Relaxed structures from a DFT study of As on Hf's site in HfO2 (Pca21)

They can include metastable forms and reference structures, such as a clean host or a free molecule. Learned potentials proposed many of the starting structures, and made any amorphous part.

A periodic cell (AsHf31O64, charge +1), relaxed in r2SCAN:
96
Lattice="10.4923 0 0 5.2462 -10.0601 0 5.2462 0 -10.1175" pbc="T T T"
Hf 15.901 -8.867 -10.085
Hf 18.52 -6.262 -10.055
Hf 13.306 -6.164 -10.075
Hf 10.679 -3.891 -10.108
Hf 8.083 -1.249 -10.044
As 10.871 -8.769 -9.946
O 20.004 -9.78 -9.094
O 6.735 -0.062 -8.912
O 14.607 -9.898 -8.838
O 11.934 -5.198 -8.817
O 17.181 -5.208 -8.841
O 9.312 -4.836 -8.824
O 14.551 -4.818 -8.837
O 12.003 -0.128 -8.827
O 11.199 -7.878 -8.366
O 6.017 -2.8 -8.359
O 11.255 -2.814 -8.361
O 16.465 -7.839 -8.315
O 8.594 -7.178 -8.266
O 13.848 -7.187 -8.293
O 8.618 -2.175 -8.286
O 13.867 -2.105 -8.296
Hf 13.03 -8.87 -7.552
Hf 15.578 -6.178 -7.552
Hf 7.711 -3.86 -7.557
Hf 12.965 -3.809 -7.557
Hf 10.385 -1.173 -7.557
Hf 5.12 -1.141 -7.639
Hf 18.192 -8.823 -7.549
Hf 10.328 -6.161 -7.538
O 9.105 -9.86 -6.411
O 6.487 -0.177 -6.365
O 14.351 -9.873 -6.328
O 6.45 -5.199 -6.305
O 11.699 -5.178 -6.301
O 9.075 -4.851 -6.304
O 14.32 -4.832 -6.3
O 11.718 -0.169 -6.284
O 7.158 -7.874 -5.776
O 12.394 -7.86 -5.821
O 9.78 -7.209 -5.774
O 15.026 -7.215 -5.781
O 7.155 -2.853 -5.789
O 12.401 -2.821 -5.793
O 9.796 -2.18 -5.804
O 4.552 -2.148 -5.813
Hf 10.664 -8.897 -5.071
Hf 8.048 -1.18 -5.063
Hf 13.3 -1.155 -5.061
Hf 15.905 -8.889 -5.027
Hf 8.04 -6.205 -5.023
Hf 13.289 -6.198 -5.034
Hf 5.407 -3.824 -5.038
Hf 10.664 -3.83 -5.006
O 9.265 -9.864 -3.817
O 14.526 -9.88 -3.833
O 6.652 -5.223 -3.775
O 11.925 -5.22 -3.777
O 9.294 -4.881 -3.784
O 14.547 -4.864 -3.771
O 6.643 -0.208 -3.81
O 11.912 -0.217 -3.713
O 5.96 -7.873 -3.268
O 11.172 -7.882 -3.289
O 3.337 -2.219 -3.307
O 8.596 -2.239 -3.331
O 8.539 -7.215 -3.209
O 13.835 -7.228 -3.24
O 5.953 -2.857 -3.244
O 11.2 -2.873 -3.223
Hf 7.645 -8.884 -2.487
Hf 12.899 -8.899 -2.538
Hf 5.089 -6.229 -2.528
Hf 10.318 -6.22 -2.515
Hf 7.702 -3.865 -2.532
Hf 12.945 -3.874 -2.514
Hf 5.031 -1.186 -2.533
Hf 10.244 -1.163 -2.489
O 8.776 -0.075 -1.448
O 8.914 -9.971 -1.265
O 9.073 -4.851 -1.252
O 6.117 -9.967 -1.192
O 6.455 -5.275 -1.237
O 11.688 -5.222 -1.246
O 3.83 -5.001 -1.23
O 6.277 -0.167 -1.24
O 7.147 -2.874 -0.752
O 1.897 -2.811 -0.767
O 12.397 -7.883 -0.734
O 9.735 -7.241 -0.737
O 4.507 -2.262 -0.749
O 9.767 -2.219 -0.724
O 7.143 -7.926 -0.559
O 4.62 -7.486 -0.621
Hf 10.67 -3.855 -0.009
Hf 8.002 -1.203 -0.013

A periodic cell (AsHf31O64, charge -1), relaxed in r2SCAN:
96
Lattice="10.4923 0 0 5.2462 -10.0601 0 5.2462 0 -10.1175" pbc="T T T"
Hf 15.898 -8.9 -10.116
As 10.764 -8.529 -10.052
Hf 13.312 -6.172 -10.091
Hf 18.512 -6.202 -10.085
Hf 10.664 -3.851 -10.115
Hf 15.921 -3.864 -10.095
Hf 13.294 -1.156 -10.101
O 14.519 -9.876 -8.859
O 11.848 -0.215 -8.873
O 19.643 -9.916 -8.785
O 11.905 -5.219 -8.845
O 17.15 -5.234 -8.831
O 14.537 -4.876 -8.843
O 9.276 -4.826 -8.844
O 6.705 -0.253 -8.783
O 11.197 -7.839 -8.377
O 16.447 -7.899 -8.302
O 8.57 -7.188 -8.275
O 13.818 -7.226 -8.303
O 5.943 -2.872 -8.289
O 11.202 -2.871 -8.308
O 8.588 -2.195 -8.284
O 13.834 -2.228 -8.306
Hf 12.952 -8.937 -7.592
Hf 18.195 -8.924 -7.61
Hf 10.282 -6.155 -7.559
Hf 15.568 -6.232 -7.565
Hf 12.942 -3.86 -7.568
Hf 7.683 -3.844 -7.576
Hf 10.314 -1.187 -7.607
Hf 5.067 -1.133 -7.626
O 11.711 -0.203 -6.357
O 9.084 -9.861 -6.289
O 14.327 -9.884 -6.339
O 6.435 -5.224 -6.309
O 11.677 -5.214 -6.304
O 14.305 -4.866 -6.315
O 9.057 -4.848 -6.311
O 6.441 -0.178 -6.309
O 7.16 -7.894 -5.769
O 12.391 -7.887 -5.798
O 9.786 -7.206 -5.777
O 15.023 -7.218 -5.76
O 7.161 -2.864 -5.768
O 12.407 -2.867 -5.766
O 4.54 -2.178 -5.787
O 9.796 -2.18 -5.783
Hf 15.922 -8.91 -5.068
Hf 5.409 -3.849 -5.059
Hf 8.052 -1.188 -5.05
Hf 13.3 -1.185 -5.06
Hf 10.654 -8.896 -5.044
Hf 8.034 -6.231 -5.037
Hf 13.278 -6.224 -5.037
Hf 10.658 -3.843 -5.02
O 11.907 -0.169 -3.86
O 9.282 -9.895 -3.776
O 14.538 -9.878 -3.826
O 6.662 -5.226 -3.786
O 11.916 -5.223 -3.781
O 9.291 -4.874 -3.787
O 14.539 -4.857 -3.798
O 6.661 -0.206 -3.794
O 3.33 -2.194 -3.253
O 8.591 -2.218 -3.294
O 5.95 -7.904 -3.22
O 11.195 -7.892 -3.249
O 8.57 -7.23 -3.232
O 13.833 -7.211 -3.212
O 5.949 -2.867 -3.246
O 11.2 -2.868 -3.222
Hf 7.686 -8.959 -2.523
Hf 12.946 -8.921 -2.525
Hf 5.096 -6.195 -2.539
Hf 10.316 -6.224 -2.517
Hf 7.704 -3.852 -2.522
Hf 12.94 -3.861 -2.502
Hf 5.075 -1.181 -2.509
Hf 10.326 -1.152 -2.474
O 14.194 -10.04 -1.382
O 1.407 -0.396 -1.397
O 6.469 -5.219 -1.262
O 11.694 -5.248 -1.254
O 3.835 -4.862 -1.268
O 9.08 -4.839 -1.258
O 6.41 -0.174 -1.267
O 9.112 -9.839 -1.249
O 7.148 -7.887 -0.684
O 12.442 -7.902 -0.701
O 9.778 -7.198 -0.707
O 1.948 -2.937 -0.658
O 7.154 -2.854 -0.73
O 4.529 -2.181 -0.723
O 9.804 -2.2 -0.699
O 4.616 -7.086 -0.614
Hf 2.761 -1.16 -0.008

A periodic cell (AsHf31O64, atomic moments summing to 0.9 μB), relaxed in r2SCAN:
96
Lattice="10.4923 0 0 5.2462 -10.0601 0 5.2462 0 -10.1175" pbc="T T T"
Hf 13.303 -6.177 -10.084
Hf 18.503 -6.226 -10.072
Hf 15.916 -3.866 -10.112
As 10.792 -8.626 -9.927
O 14.537 -9.879 -8.86
O 19.773 -9.819 -8.891
O 11.907 -0.185 -8.868
O 6.673 -0.143 -8.854
O 11.902 -5.216 -8.831
O 17.149 -5.223 -8.833
O 14.524 -4.851 -8.844
O 9.274 -4.816 -8.838
O 11.184 -7.854 -8.332
O 16.444 -7.88 -8.312
O 8.566 -7.173 -8.259
O 13.814 -7.207 -8.287
O 11.204 -2.857 -8.327
O 5.951 -2.848 -8.309
O 8.562 -2.156 -8.29
O 13.827 -2.15 -8.296
Hf 12.992 -8.914 -7.566
Hf 18.19 -8.886 -7.599
Hf 15.566 -6.21 -7.562
Hf 7.686 -3.838 -7.576
Hf 12.943 -3.837 -7.569
Hf 10.328 -1.182 -7.6
Hf 5.081 -1.143 -7.623
Hf 10.283 -6.134 -7.543
O 9.087 -9.866 -6.344
O 14.339 -9.88 -6.334
O 6.438 -5.217 -6.308
O 11.684 -5.198 -6.301
O 14.306 -4.85 -6.311
O 9.058 -4.844 -6.307
O 6.463 -0.184 -6.337
O 11.709 -0.19 -6.349
O 7.162 -7.893 -5.776
O 12.4 -7.882 -5.799
O 9.786 -7.203 -5.767
O 15.029 -7.212 -5.765
O 7.158 -2.865 -5.77
O 12.405 -2.854 -5.777
O 4.548 -2.17 -5.796
O 9.796 -2.181 -5.795
Hf 10.663 -8.896 -5.056
Hf 15.919 -8.905 -5.058
Hf 8.055 -1.193 -5.052
Hf 13.299 -1.177 -5.073
Hf 8.033 -6.226 -5.032
Hf 13.284 -6.212 -5.034
Hf 5.409 -3.849 -5.05
Hf 10.661 -3.84 -5.011
O 9.276 -9.889 -3.801
O 14.536 -9.885 -3.828
O 6.654 -5.239 -3.778
O 11.919 -5.226 -3.776
O 9.289 -4.879 -3.784
O 14.544 -4.863 -3.783
O 6.657 -0.21 -3.806
O 11.908 -0.189 -3.84
O 11.189 -7.899 -3.261
O 3.329 -2.2 -3.268
O 8.593 -2.226 -3.297
O 5.952 -7.914 -3.223
O 8.553 -7.231 -3.217
O 13.836 -7.222 -3.222
O 5.952 -2.874 -3.243
O 11.204 -2.875 -3.217
Hf 7.674 -8.96 -2.52
Hf 12.945 -8.923 -2.533
Hf 5.096 -6.221 -2.534
Hf 10.31 -6.231 -2.517
Hf 7.704 -3.865 -2.526
Hf 12.947 -3.872 -2.501
Hf 5.068 -1.189 -2.529
Hf 10.318 -1.155 -2.485
O 14.198 -10.026 -1.38
O 9.092 -9.873 -1.264
O 3.837 -4.938 -1.252
O 9.075 -4.85 -1.254
O 1.32 -0.326 -1.339
O 6.404 -0.193 -1.269
O 6.464 -5.255 -1.248
O 11.687 -5.252 -1.249
O 12.42 -7.902 -0.714
O 9.747 -7.222 -0.712
O 1.946 -2.925 -0.679
O 7.156 -2.869 -0.732
O 4.518 -2.208 -0.74
O 9.792 -2.205 -0.708
O 7.124 -7.949 -0.613
O 4.609 -7.236 -0.581
Hf 10.659 -8.902 -0.004
Hf 5.42 -3.868 -0.001
Hf 2.772 -1.171 -0.021
Hf 8.042 -1.169 -0.018

A periodic cell (AsHf63O128, charge +1), relaxed in r2SCAN:
192
Lattice="0 10.0601 10.1175 0 10.0601 -10.1175 -10.4923 10.0601 0" pbc="T T T"
O -0.977 10.331 -9.11
O -3.815 14.884 -8.863
O -6.45 15.275 -8.846
O -1.911 12.931 -8.27
O -7.141 17.944 -8.282
Hf -0.135 8.916 -7.649
Hf -2.824 11.283 -7.562
Hf -5.431 13.918 -7.568
Hf -8.042 16.243 -7.57
O -1.398 10.252 -6.432
O -9.254 19.933 -6.371
O -4.042 14.899 -6.327
O -6.671 15.266 -6.314
O -0.69 7.902 -5.82
O -3.342 12.228 -5.772
O -5.96 12.911 -5.762
O -0.71 12.902 -5.79
O -8.576 17.256 -5.782
O -3.342 17.266 -5.805
O -5.947 17.938 -5.774
O -8.587 22.312 -5.824
Hf -2.439 8.893 -5.092
Hf -2.449 13.911 -5.05
Hf -10.332 16.28 -5.058
Hf -7.692 18.931 -5.056
Hf -10.31 21.284 -5.082
Hf -5.093 11.218 -5.041
Hf -7.708 13.902 -5.04
Hf -5.073 16.257 -5.047
O -1.19 5.204 -3.78
O -3.834 9.855 -3.8
O -6.463 10.249 -3.771
O -1.215 10.238 -3.849
O -9.09 14.892 -3.786
O -3.832 14.891 -3.798
O -1.205 15.244 -3.799
O -6.459 15.256 -3.79
O -9.085 19.924 -3.82
O -3.839 19.916 -3.799
O -6.462 20.301 -3.791
O -9.075 24.955 -3.792
O -1.915 7.859 -3.293
O -1.925 12.898 -3.254
O -9.786 17.255 -3.253
O -4.55 17.25 -3.253
O -7.18 17.927 -3.26
O -1.907 17.89 -3.331
O -9.797 22.281 -3.278
O -7.178 22.967 -3.261
O -4.554 12.224 -3.246
O -7.194 12.904 -3.213
Hf -0.148 3.831 -2.543
Hf -2.779 6.178 -2.511
Hf -5.428 8.866 -2.522
Hf -0.189 8.876 -2.549
Hf -8.084 11.233 -2.485
Hf -2.811 11.224 -2.533
Hf -5.428 13.902 -2.521
Hf -0.174 13.897 -2.527
Hf -8.046 16.254 -2.525
Hf -2.796 16.251 -2.542
Hf -5.438 18.936 -2.525
Hf -8.054 21.284 -2.533
O -1.695 20.053 -1.458
O -4.077 9.873 -1.262
O -1.439 10.215 -1.294
O -4.052 14.884 -1.263
O -6.659 15.271 -1.261
O -1.429 15.257 -1.271
O -9.319 19.919 -1.271
O -4.173 19.953 -1.25
O -6.727 20.292 -1.257
O -9.292 24.975 -1.264
O -1.407 5.051 -1.243
O -6.763 10.177 -1.247
O -9.281 14.851 -1.246
O -0.727 7.826 -0.765
O -3.35 17.263 -0.763
O -8.6 27.394 -0.775
O -3.312 7.175 -0.723
O -5.933 7.863 -0.703
O -3.336 12.23 -0.723
O -5.995 12.878 -0.73
O -0.715 12.903 -0.726
O -8.583 17.239 -0.722
O -5.979 17.925 -0.726
O -0.732 17.896 -0.735
O -8.592 22.301 -0.737
O -3.335 22.283 -0.727
O -5.968 22.973 -0.734
O -0.618 2.562 -0.63
O -8.585 12.188 -0.558
Hf -2.464 3.788 0.049
Hf -5.061 6.17 -0.005
Hf -2.45 8.87 -0.003
Hf -5.065 11.236 0.019
Hf -2.455 13.913 0.002
Hf -7.673 13.952 0.04
Hf -10.311 16.247 0.01
Hf -5.07 16.264 -0.007
Hf -7.708 18.927 0.008
Hf -2.491 18.929 -0.027
Hf -10.32 21.291 -0.002
Hf -5.106 21.297 0.01
Hf -7.704 23.971 0
Hf -10.326 26.322 -0.01
Hf -7.641 8.818 0.07
As -10.112 11.346 0.162
O -9.006 9.992 1.199
O -1.197 10.235 1.239
O -1.191 5.206 1.273
O -3.801 9.871 1.265
O -6.393 10.231 1.293
O -9.066 14.901 1.287
O -3.813 14.924 1.268
O -6.439 15.275 1.265
O -1.198 15.305 1.269
O -9.066 19.936 1.27
O -3.765 19.983 1.266
O -6.435 20.289 1.273
O -9.073 24.969 1.268
O -9.788 12.23 1.744
O -4.527 7.19 1.796
O -1.903 7.875 1.79
O -4.526 12.248 1.796
O -7.146 12.93 1.828
O -1.908 12.924 1.805
O -9.775 17.269 1.79
O -4.505 17.297 1.777
O -7.151 17.938 1.818
O -1.884 18.018 1.812
O -9.783 22.294 1.807
O -4.545 22.318 1.81
O -7.162 22.966 1.802
O -9.733 27.375 1.76
Hf -2.79 6.202 2.531
Hf -0.166 8.887 2.525
Hf -2.78 11.239 2.527
Hf -5.393 13.929 2.547
Hf -0.171 13.915 2.532
Hf -2.776 16.296 2.529
Hf -5.41 18.942 2.545
Hf -8.039 21.292 2.54
Hf -0.174 3.888 2.56
Hf -5.366 8.868 2.554
Hf -7.95 11.241 2.56
Hf -8.04 16.277 2.556
O -1.418 5.207 3.792
O -4.024 9.883 3.791
O -6.638 10.238 3.807
O -1.406 10.246 3.761
O -9.293 14.917 3.809
O -4.028 14.923 3.794
O -6.655 15.278 3.795
O -1.417 15.282 3.8
O -9.282 19.923 3.821
O -4.04 19.94 3.794
O -6.663 20.304 3.805
O -9.291 24.969 3.796
O -0.71 7.877 4.301
O -3.327 12.241 4.334
O -5.955 12.907 4.328
O -0.703 12.912 4.335
O -8.575 17.269 4.347
O -3.331 17.279 4.322
O -5.949 17.947 4.341
O -8.572 22.291 4.331
Hf -2.443 8.886 5.045
Hf -5.071 11.233 5.069
Hf -7.695 13.922 5.064
Hf -2.443 13.912 5.07
Hf -10.33 16.285 5.088
Hf -5.066 16.27 5.074
Hf -7.699 18.948 5.084
Hf -10.321 21.291 5.059
O -1.202 10.241 6.267
O -3.816 14.904 6.323
O -6.449 15.267 6.317
O -9.068 19.904 6.406
O -4.562 12.243 6.848
O -9.765 22.305 6.837
O -1.896 12.903 6.881
O -4.526 17.247 6.886
O -9.796 17.259 6.869
O -7.14 17.919 6.85
Hf -0.248 8.897 7.618
Hf -2.827 11.227 7.578
Hf -5.429 13.914 7.589
Hf -8.056 16.265 7.577
O -4.046 14.883 8.849
O -6.677 15.281 8.855
O -9.61 20.215 8.916

A periodic cell (AsHf63O128, charge -1), relaxed in r2SCAN:
192
Lattice="0 10.0601 10.1175 0 10.0601 -10.1175 -10.4923 10.0601 0" pbc="T T T"
O -6.447 15.269 -8.855
O -1.34 10.208 -8.785
O -3.833 14.914 -8.848
O -9.019 19.873 -8.778
O -1.922 12.946 -8.28
O -7.135 17.923 -8.287
Hf -0.177 8.93 -7.628
Hf -2.786 11.211 -7.607
Hf -5.42 13.915 -7.578
Hf -8.046 16.272 -7.582
O -1.406 10.27 -6.292
O -4.045 14.907 -6.321
O -6.666 15.274 -6.319
O -9.296 19.952 -6.306
O -0.704 7.897 -5.778
O -3.329 12.233 -5.762
O -5.95 12.915 -5.772
O -0.704 12.93 -5.783
O -8.57 17.263 -5.764
O -3.339 17.272 -5.781
O -5.952 17.953 -5.762
O -8.595 22.315 -5.809
Hf -2.437 8.886 -5.057
Hf -5.06 11.235 -5.056
Hf -10.324 16.282 -5.065
Hf -7.705 18.948 -5.05
Hf -10.327 21.3 -5.051
Hf -7.693 13.909 -5.043
Hf -2.457 13.911 -5.049
Hf -5.076 16.267 -5.049
O -1.2 5.224 -3.795
O -3.826 9.876 -3.798
O -6.451 10.242 -3.795
O -1.204 10.247 -3.781
O -9.079 14.902 -3.791
O -3.829 14.906 -3.792
O -6.455 15.279 -3.789
O -1.2 15.263 -3.791
O -9.076 19.94 -3.789
O -3.832 19.921 -3.796
O -6.455 20.313 -3.796
O -9.069 24.973 -3.786
O -1.9 17.908 -3.298
O -7.169 22.978 -3.254
O -1.916 7.887 -3.244
O -4.54 12.232 -3.241
O -7.163 12.912 -3.234
O -1.917 12.911 -3.249
O -9.787 17.265 -3.247
O -4.549 17.263 -3.242
O -7.172 17.954 -3.244
O -9.786 22.302 -3.248
Hf -0.15 3.877 -2.543
Hf -2.795 6.207 -2.519
Hf -5.412 8.89 -2.521
Hf -0.173 8.887 -2.523
Hf -8.046 11.177 -2.529
Hf -2.792 11.232 -2.525
Hf -5.424 13.911 -2.521
Hf -0.172 13.921 -2.519
Hf -8.041 16.269 -2.527
Hf -2.792 16.272 -2.522
Hf -5.424 18.95 -2.521
Hf -8.046 21.3 -2.522
O -1.558 20.15 -1.379
O -1.419 5.22 -1.264
O -4.018 9.866 -1.266
O -1.414 10.249 -1.263
O -6.597 10.298 -1.256
O -9.265 14.918 -1.269
O -4.04 14.899 -1.259
O -6.651 15.299 -1.262
O -1.421 15.273 -1.264
O -9.297 19.938 -1.267
O -4.107 19.968 -1.266
O -6.691 20.305 -1.267
O -9.288 24.948 -1.259
O -3.329 7.203 -0.715
O -5.951 7.893 -0.733
O -0.708 7.887 -0.716
O -8.582 12.247 -0.69
O -3.331 12.235 -0.719
O -5.956 12.938 -0.702
O -0.712 12.913 -0.719
O -8.582 17.272 -0.724
O -3.336 17.272 -0.73
O -0.688 17.93 -0.699
O -5.96 17.951 -0.711
O -8.576 22.296 -0.714
O -3.295 22.294 -0.703
O -5.953 22.977 -0.729
O -8.537 27.258 -0.656
O -0.617 2.996 -0.61
Hf -2.47 3.868 0.03
Hf -5.085 6.214 0.002
Hf -7.717 8.909 -0.009
Hf -2.453 8.89 0.002
Hf -5.068 11.235 0
Hf -2.45 13.919 0.009
Hf -7.666 13.961 0.023
Hf -10.319 16.267 0.001
Hf -5.058 16.277 0.003
Hf -7.705 18.951 0.002
Hf -2.446 18.97 0.022
Hf -10.323 21.298 0.003
Hf -5.09 21.3 0.009
Hf -7.698 23.982 0.006
Hf -10.312 26.325 0.026
As -10.208 11.597 0.062
O -1.216 5.253 1.279
O -3.83 9.878 1.261
O -6.44 10.247 1.269
O -1.211 10.252 1.257
O -9.078 14.922 1.269
O -3.831 14.902 1.268
O -6.454 15.284 1.267
O -1.202 15.253 1.269
O -9.084 19.937 1.253
O -3.892 19.916 1.258
O -6.475 20.318 1.261
O -9.071 24.946 1.279
O -9.771 12.298 1.743
O -4.535 7.209 1.805
O -1.925 7.899 1.812
O -4.541 12.237 1.821
O -7.162 12.914 1.806
O -1.918 12.91 1.818
O -9.787 17.275 1.802
O -4.545 17.257 1.819
O -1.9 17.894 1.809
O -7.17 17.953 1.813
O -9.79 22.291 1.814
O -4.534 22.302 1.805
O -7.159 22.975 1.809
O -9.791 27.311 1.834
Hf -2.804 6.221 2.54
Hf -5.423 8.879 2.535
Hf -0.175 8.894 2.522
Hf -8.027 11.2 2.529
Hf -2.8 11.233 2.536
Hf -5.423 13.913 2.541
Hf -0.17 13.913 2.544
Hf -8.05 16.279 2.545
Hf -2.793 16.259 2.541
Hf -5.421 18.951 2.522
Hf -8.045 21.295 2.528
Hf -0.203 3.91 2.555
O -1.429 5.228 3.804
O -4.044 9.881 3.793
O -6.669 10.244 3.794
O -1.412 10.251 3.781
O -9.303 14.929 3.805
O -4.049 14.894 3.808
O -6.674 15.275 3.794
O -1.422 15.273 3.801
O -9.284 19.939 3.765
O -4.029 19.928 3.787
O -6.654 20.312 3.79
O -9.293 24.967 3.805
O -0.702 7.889 4.319
O -5.96 12.912 4.342
O -8.577 17.275 4.344
O -3.325 17.261 4.349
O -5.946 17.944 4.334
O -8.573 22.302 4.332
O -3.323 12.233 4.353
O -0.705 12.924 4.358
Hf -2.436 8.885 5.066
Hf -5.072 11.236 5.066
Hf -7.706 13.919 5.065
Hf -2.446 13.913 5.08
Hf -10.325 16.291 5.096
Hf -5.072 16.268 5.068
Hf -7.689 18.95 5.056
Hf -10.317 21.288 5.055
O -1.2 10.254 6.296
O -3.823 14.906 6.332
O -6.446 15.276 6.322
O -9.072 19.968 6.256
O -4.548 12.24 6.861
O -1.902 12.926 6.91
O -9.783 17.272 6.891
O -4.537 17.266 6.872
O -7.156 17.946 6.859
O -9.784 22.293 6.894
Hf -2.799 11.216 7.591
Hf -5.42 13.919 7.589
Hf -8.045 16.281 7.612
Hf -0.17 8.921 7.653
O -9.078 19.739 8.721
O -6.657 15.272 8.85
O -4.046 14.906 8.858

A periodic cell (AsHf63O128, atomic moments summing to 0.9 μB), relaxed in r2SCAN:
192
Lattice="0 10.0601 10.1175 0 10.0601 -10.1175 -10.4923 10.0601 0" pbc="T T T"
O -1.21 10.315 -8.884
O -3.837 14.909 -8.849
O -6.453 15.281 -8.849
O -9.054 19.984 -8.849
O -1.93 12.962 -8.253
O -7.169 17.96 -8.284
Hf -0.164 8.924 -7.625
Hf -2.792 11.244 -7.593
Hf -5.427 13.919 -7.574
Hf -8.044 16.272 -7.579
O -1.405 10.26 -6.341
O -4.047 14.906 -6.32
O -6.67 15.272 -6.315
O -9.275 19.942 -6.332
O -0.695 7.901 -5.788
O -3.332 12.231 -5.765
O -5.954 12.918 -5.762
O -0.705 12.926 -5.776
O -8.572 17.259 -5.761
O -3.341 17.271 -5.785
O -5.953 17.944 -5.772
O -8.589 22.314 -5.809
Hf -2.438 8.89 -5.067
Hf -5.071 11.231 -5.051
Hf -10.327 16.278 -5.058
Hf -10.319 21.299 -5.059
Hf -7.702 13.905 -5.038
Hf -2.458 13.91 -5.043
Hf -5.076 16.264 -5.043
Hf -7.695 18.938 -5.045
O -1.192 5.212 -3.781
O -3.828 9.87 -3.799
O -6.458 10.244 -3.788
O -1.205 10.244 -3.806
O -9.089 14.889 -3.78
O -3.832 14.9 -3.791
O -6.459 15.268 -3.786
O -1.201 15.258 -3.79
O -9.079 19.934 -3.801
O -3.829 19.921 -3.795
O -6.453 20.305 -3.792
O -9.067 24.97 -3.782
O -1.913 7.874 -3.26
O -1.901 17.903 -3.301
O -9.786 22.293 -3.256
O -7.167 22.974 -3.255
O -4.546 12.228 -3.239
O -7.179 12.911 -3.211
O -1.92 12.908 -3.247
O -9.785 17.258 -3.242
O -4.548 17.26 -3.242
O -7.172 17.94 -3.245
Hf -0.145 3.849 -2.54
Hf -2.784 6.193 -2.51
Hf -5.408 8.882 -2.526
Hf -0.177 8.883 -2.531
Hf -8.059 11.17 -2.521
Hf -2.794 11.229 -2.527
Hf -5.43 13.906 -2.514
Hf -0.171 13.911 -2.52
Hf -8.042 16.261 -2.523
Hf -2.792 16.266 -2.527
Hf -5.424 18.946 -2.521
Hf -8.043 21.293 -2.525
O -1.544 20.162 -1.379
O -4.021 9.861 -1.266
O -1.415 10.239 -1.275
O -6.612 10.275 -1.258
O -9.27 14.877 -1.25
O -4.046 14.895 -1.255
O -6.658 15.287 -1.257
O -1.421 15.268 -1.261
O -9.296 19.928 -1.27
O -4.104 19.956 -1.261
O -6.69 20.301 -1.262
O -9.289 24.948 -1.258
O -1.407 5.135 -1.248
O -3.321 7.189 -0.713
O -5.948 7.89 -0.727
O -0.717 7.86 -0.734
O -3.34 12.236 -0.722
O -5.989 12.912 -0.701
O -0.716 12.911 -0.718
O -8.579 17.253 -0.718
O -3.334 17.275 -0.734
O -5.962 17.944 -0.715
O -0.697 17.925 -0.703
O -8.578 22.295 -0.72
O -3.305 22.289 -0.705
O -5.955 22.975 -0.724
O -8.54 27.274 -0.673
O -0.628 2.842 -0.567
O -8.616 12.177 -0.603
Hf -2.481 3.842 0.048
Hf -5.084 6.204 -0.003
Hf -7.707 8.902 -0.017
Hf -2.449 8.885 0
Hf -5.066 11.227 0.003
Hf -2.455 13.918 0.01
Hf -7.671 13.953 0.032
Hf -10.315 16.262 0.008
Hf -5.06 16.272 -0.001
Hf -7.702 18.942 0.004
Hf -2.446 18.968 -0.009
Hf -10.32 21.296 0
Hf -5.086 21.298 0.008
Hf -7.7 23.98 0.007
Hf -10.308 26.325 0.013
As -10.192 11.521 0.197
O -1.208 10.249 1.25
O -1.217 5.25 1.282
O -3.828 9.876 1.259
O -6.439 10.252 1.276
O -9.085 14.909 1.283
O -3.825 14.915 1.272
O -6.458 15.273 1.262
O -1.205 15.285 1.275
O -9.076 19.939 1.254
O -3.834 19.942 1.264
O -6.454 20.306 1.263
O -9.075 24.959 1.279
O -4.546 7.207 1.804
O -1.925 7.897 1.811
O -4.542 12.243 1.814
O -9.8 12.276 1.784
O -7.172 12.926 1.828
O -1.916 12.92 1.817
O -9.785 17.272 1.801
O -4.533 17.27 1.807
O -7.162 17.948 1.816
O -1.907 17.98 1.824
O -9.788 22.295 1.811
O -4.535 22.308 1.809
O -7.159 22.975 1.809
O -9.781 27.341 1.818
Hf -2.811 6.224 2.538
Hf -5.416 8.881 2.537
Hf -0.175 8.894 2.521
Hf -2.799 11.236 2.533
Hf -5.41 13.92 2.547
Hf -0.169 13.918 2.543
Hf -2.786 16.282 2.538
Hf -5.411 18.952 2.531
Hf -8.042 21.295 2.531
Hf -0.209 3.933 2.576
Hf -7.983 11.215 2.556
Hf -8.048 16.282 2.552
O -1.428 5.227 3.804
O -4.039 9.882 3.791
O -6.657 10.245 3.803
O -1.41 10.252 3.774
O -9.302 14.932 3.815
O -4.039 14.908 3.801
O -6.668 15.277 3.795
O -1.421 15.281 3.805
O -9.283 19.937 3.77
O -4.031 19.938 3.789
O -6.654 20.313 3.791
O -9.294 24.971 3.805
O -0.702 7.887 4.317
O -3.323 12.237 4.349
O -5.956 12.911 4.34
O -8.574 17.275 4.347
O -3.324 17.27 4.34
O -5.941 17.945 4.337
O -8.575 22.298 4.335
O -0.703 12.925 4.357
Hf -2.436 8.886 5.063
Hf -5.066 11.235 5.073
Hf -7.7 13.923 5.07
Hf -2.444 13.916 5.079
Hf -10.324 16.296 5.106
Hf -5.065 16.268 5.071
Hf -7.685 18.952 5.056
Hf -10.318 21.285 5.053
O -1.2 10.251 6.29
O -3.816 14.905 6.333
O -6.443 15.273 6.322
O -9.072 19.955 6.27
O -4.544 12.238 6.862
O -1.897 12.917 6.908
O -9.779 17.269 6.892
O -4.527 17.255 6.88
O -7.152 17.944 6.862
O -9.78 22.279 6.896
Hf -0.174 8.921 7.64
Hf -2.793 11.213 7.592
Hf -5.418 13.913 7.593
Hf -8.041 16.274 7.611
O -9.138 19.789 8.763
O -4.044 14.899 8.859
O -6.658 15.269 8.853
